Trigonal LaPdAuZn from first principles

This crystal was built from LaPdCuZn (R3m) by replacing Cu by Au.

Our DFT code relaxed the cell in r2SCAN, with our DFT code's soft PAW datasets, plane waves to 500 eV, Gaussian smearing of 0.1 eV. A copy was also relaxed with the hybrid HSE06 (our DFT code), PBEsol (our DFT code) and the machine-learned potential SevenNet-l3i5.

Computing times, on virtual CPUs of a shared AMD EPYC server
Method | k-points | One run
r2SCAN (our DFT code) | 10×10×10 | 57 s on 1 CPU
PBEsol (our DFT code) | 10×10×10 | 46 s on 1 CPU
MS2 (VASP) | 10×10×10 | not given
MS1 (VASP) | 10×10×10 | not given
HSE06 (our DFT code) | 8×8×8 | 61 s on 4 CPUs
SevenNet-l3i5 | n/a | under 1 s on 1 CPU
One run is the wall time to compute the 4-atom cell from scratch, at fixed geometry with those k-points, plus any analysis of its bands, orbitals and charges, which differs between methods.

The Fermi velocity is from interpolated bands, which at times puts it 10 to 20% too low. HSE06 tends to make a metal's bands too wide and its moments too large, so a GGA is often nearer to measurement. The density of states is a broadened average over interpolated bands, and can be 20% or more from the value at the Fermi level itself.

The crystal is trigonal (R3m). Its primitive cell in extended XYZ format, in Å:
4
Lattice="4.3594 -2.694 2.2332 1.5636 -5.367 0 4.3594 -2.694 -2.2332" pbc="T T T"
Au 2.195 -2.296 0
Zn 5.053 -5.285 0
Pd 8.129 -8.503 0
La 0.022 -0.023 0

At 0 K, r2SCAN finds no imaginary vibration at the zone centre.

Property | r2SCAN | HSE06 | PBEsol | SevenNet-l3i5
Formation energy (eV/atom) | −0.745 | −0.784 | −0.670 | −0.730
Volume per atom (Å³) | 21.42 | 21.63 | 20.72 | 21.79
Bulk modulus (GPa) | n/a | 82 | 91 | 82
Density of states at E_F (states/eV per atom) | 0.49 | 0.42 | 0.49 | n/a
Shear modulus (GPa) | n/a | 30 | 32 | 20
Debye temperature from elasticity (K) | n/a | 210 | 215 | 174
Highest phonon at Γ (cm⁻¹) | 178 | 170 | 186 | 171
Mean Fermi velocity (10⁵ m/s) | 5.9 | 6.8 | 5.7 | n/a

It has no band gap in r2SCAN. It has none in HSE06 either.